Relaxed structures: Sc3Ru2Pt

Films of Sc3Ru2Pt were cut with (110) or (101) faces. Each has the bulk's composition, and bare surfaces. Indices refer to the conventional cell of the ordered crystal (P4/mmm). On the cubic axes of the simpler crystal in which Ru and Pt aren't told apart, (110) is of the type {110} and (101) is of the type {310}. The in-plane lattice was held at the bulk's, and all atoms relaxed.

The (110) surface of Sc3Ru2Pt (P4/mmm), 9.1 Å film, relaxed in r2SCAN:
24
Lattice="9.5784 0 0 0 4.5704 0 0 0 19.8141" pbc="T T F"
Sc 3.142 2.285 6.467
Sc 6.437 2.285 6.467
Ru 1.582 0 6.597
Pt 4.789 0 6.57
Ru 7.996 0 6.597
Sc 0 2.285 6.587
Ru 1.631 2.285 8.749
Pt 4.789 2.285 8.728
Ru 7.948 2.285 8.749
Sc 0 0 8.794
Sc 3.13 0 8.757
Sc 6.448 0 8.757
Sc 0 2.285 11.02
Ru 1.631 0 11.066
Pt 4.789 0 11.086
Ru 7.948 0 11.066
Sc 3.13 2.285 11.057
Sc 6.448 2.285 11.057
Sc 0 0 13.227
Ru 1.582 2.285 13.217
Pt 4.789 2.285 13.244
Ru 7.996 2.285 13.217
Sc 3.142 0 13.347
Sc 6.437 0 13.347

The (110) surface of Sc3Ru2Pt (P4/mmm), 9.1 Å film, relaxed in PBEsol:
24
Lattice="9.5037 0 0 0 4.5314 0 0 0 19.8141" pbc="T T F"
Sc 3.112 2.266 6.48
Sc 6.391 2.266 6.48
Ru 1.565 0 6.643
Pt 4.752 0 6.605
Ru 7.938 0 6.643
Sc 0 2.266 6.6
Pt 4.752 2.266 8.732
Sc 0 0 8.809
Sc 3.107 0 8.769
Sc 6.397 0 8.769
Ru 1.617 2.266 8.751
Ru 7.887 2.266 8.751
Sc 0 2.266 11.005
Sc 3.107 2.266 11.045
Sc 6.397 2.266 11.045
Ru 1.617 0 11.063
Pt 4.752 0 11.082
Ru 7.887 0 11.063
Sc 0 0 13.214
Ru 1.565 2.266 13.171
Pt 4.752 2.266 13.209
Ru 7.938 2.266 13.171
Sc 3.112 0 13.334
Sc 6.391 0 13.334

The (101) surface of Sc3Ru2Pt (P4/mmm), 12.2 Å film, relaxed in r2SCAN:
24
Lattice="10.1089 0 0 0 3.2318 0 0 0 24.1421" pbc="T T F"
Sc 6.014 0 6.621
Ru 1.147 1.616 6.755
Sc 9.208 0 7.461
Pt 4.059 1.616 7.489
Ru 7.02 1.616 8.375
Sc 1.962 0 8.513
Ru 10.044 1.616 9.511
Sc 5.05 0 9.567
Sc 8.005 0 10.511
Pt 2.96 1.616 10.605
Sc 0.816 0 11.515
Ru 5.985 1.616 11.554
Sc 4.058 0 12.627
Ru 8.998 1.616 12.588
Pt 1.914 1.616 13.537
Sc 6.978 0 13.631
Sc 9.933 0 14.575
Ru 4.939 1.616 14.631
Sc 2.912 0 15.629
Ru 7.963 1.616 15.767
Sc 5.774 0 16.681
Pt 0.815 1.616 16.653
Ru 3.727 1.616 17.387
Sc 8.969 0 17.521

The (101) surface of Sc3Ru2Pt (P4/mmm), 12.2 Å film, relaxed in PBEsol:
24
Lattice="10.0293 0 0 0 3.2042 0 0 0 24.1421" pbc="T T F"
Sc 5.976 0 6.656
Ru 1.141 1.602 6.812
Sc 9.139 0 7.48
Pt 4.026 1.602 7.52
Ru 6.968 1.602 8.409
Sc 1.954 0 8.555
Ru 9.959 1.602 9.525
Sc 5.01 0 9.584
Sc 7.941 0 10.521
Pt 2.938 1.602 10.625
Sc 0.806 0 11.517
Ru 5.942 1.602 11.56
Sc 4.029 0 12.625
Ru 8.923 1.602 12.582
Pt 1.897 1.602 13.517
Sc 6.924 0 13.621
Sc 9.855 0 14.558
Ru 4.906 1.602 14.617
Sc 2.881 0 15.587
Ru 7.897 1.602 15.733
Pt 0.809 1.602 16.622
Sc 5.725 0 16.662
Ru 3.694 1.602 17.33
Sc 8.889 0 17.486
